Relaxed structures: TaP

In TaP, one P atom in 18 was replaced by S or As. All runs used one cell of 36 atoms, in which the atoms and the lattice relaxed.

S substituting for P in TaP (I41md), 1 in 18, relaxed in r2SCAN:
{"group": "Imm2", "cell": {"a": 9.95, "b": 9.959, "c": 11.418}, "sites": [["P", "2b", 0, 0.5, 0.5], ["P", "4c", 0.1668, 0.5, 0.25], ["P", "4c", 0.1669, 0, 0.0005], ["P", "4d", 0, 0.1662, 0.4996], ["P", "4d", 0, 0.3335, 0.7502], ["P", "8e", 0.1668, 0.1668, 0.25], ["P", "8e", 0.1671, 0.3334, 0], ["S", "2a", 0, 0, 0.7504], ["Ta", "2a", 0, 0, 0.333], ["Ta", "2b", 0, 0.5, 0.0832], ["Ta", "4c", 0.1668, 0.5, 0.8335], ["Ta", "4c", 0.1669, 0, 0.5833], ["Ta", "4d", 0, 0.1668, 0.0833], ["Ta", "4d", 0, 0.3334, 0.3334], ["Ta", "8e", 0.1665, 0.3331, 0.5834], ["Ta", "8e", 0.1671, 0.167, 0.8337]]}

S substituting for P in TaP (I41md), 1 in 18, relaxed in PBEsol:
{"group": "Imm2", "cell": {"a": 9.902, "b": 9.912, "c": 11.313}, "sites": [["P", "2b", 0, 0.5, 0.5002], ["P", "4c", 0.1668, 0.5, 0.2502], ["P", "4c", 0.167, 0, 0.0008], ["P", "4d", 0, 0.1664, 0.4997], ["P", "4d", 0, 0.3338, 0.7504], ["P", "8e", 0.1669, 0.1669, 0.2502], ["P", "8e", 0.1671, 0.3334, 0.0002], ["S", "2a", 0, 0, 0.7506], ["Ta", "2a", 0, 0, 0.3328], ["Ta", "2b", 0, 0.5, 0.083], ["Ta", "4c", 0.1664, 0, 0.5833], ["Ta", "4c", 0.1669, 0.5, 0.8334], ["Ta", "4d", 0, 0.1669, 0.0831], ["Ta", "4d", 0, 0.3334, 0.3332], ["Ta", "8e", 0.1665, 0.3331, 0.5832], ["Ta", "8e", 0.1666, 0.1666, 0.8333]]}

As substituting for P in TaP (I41md), 1 in 18, relaxed in r2SCAN:
{"group": "Imm2", "cell": {"a": 9.972, "b": 9.982, "c": 11.458}, "sites": [["As", "2b", 0, 0.5, 0.7506], ["P", "2a", 0, 0, 0.0002], ["P", "4c", 0.1662, 0.5, 0.4998], ["P", "4c", 0.1671, 0, 0.2507], ["P", "4d", 0, 0.1665, 0.75], ["P", "4d", 0, 0.3325, 0.9997], ["P", "8e", 0.1658, 0.3339, 0.2496], ["P", "8e", 0.1668, 0.1661, 0.5004], ["Ta", "2a", 0, 0, 0.5835], ["Ta", "2b", 0, 0.5, 0.3332], ["Ta", "4c", 0.1661, 0.5, 0.0831], ["Ta", "4c", 0.1668, 0, 0.8333], ["Ta", "4d", 0, 0.1666, 0.3334], ["Ta", "4d", 0, 0.3306, 0.5811], ["Ta", "8e", 0.1669, 0.1664, 0.0836], ["Ta", "8e", 0.1693, 0.33, 0.8346]]}

As substituting for P in TaP (I41md), 1 in 18, relaxed in PBEsol:
{"group": "Imm2", "cell": {"a": 9.927, "b": 9.947, "c": 11.334}, "sites": [["As", "2b", 0, 0.5, 0.751], ["P", "2a", 0, 0, 0.0004], ["P", "4c", 0.1662, 0.5, 0.5001], ["P", "4c", 0.1672, 0, 0.251], ["P", "4d", 0, 0.1665, 0.7502], ["P", "4d", 0, 0.3324, 0.9998], ["P", "8e", 0.1657, 0.334, 0.2497], ["P", "8e", 0.1667, 0.1661, 0.5006], ["Ta", "2a", 0, 0, 0.5833], ["Ta", "2b", 0, 0.5, 0.3331], ["Ta", "4c", 0.166, 0.5, 0.0827], ["Ta", "4c", 0.1668, 0, 0.8332], ["Ta", "4d", 0, 0.1666, 0.3332], ["Ta", "4d", 0, 0.3307, 0.5809], ["Ta", "8e", 0.1669, 0.1663, 0.0833], ["Ta", "8e", 0.1693, 0.3299, 0.8344]]}
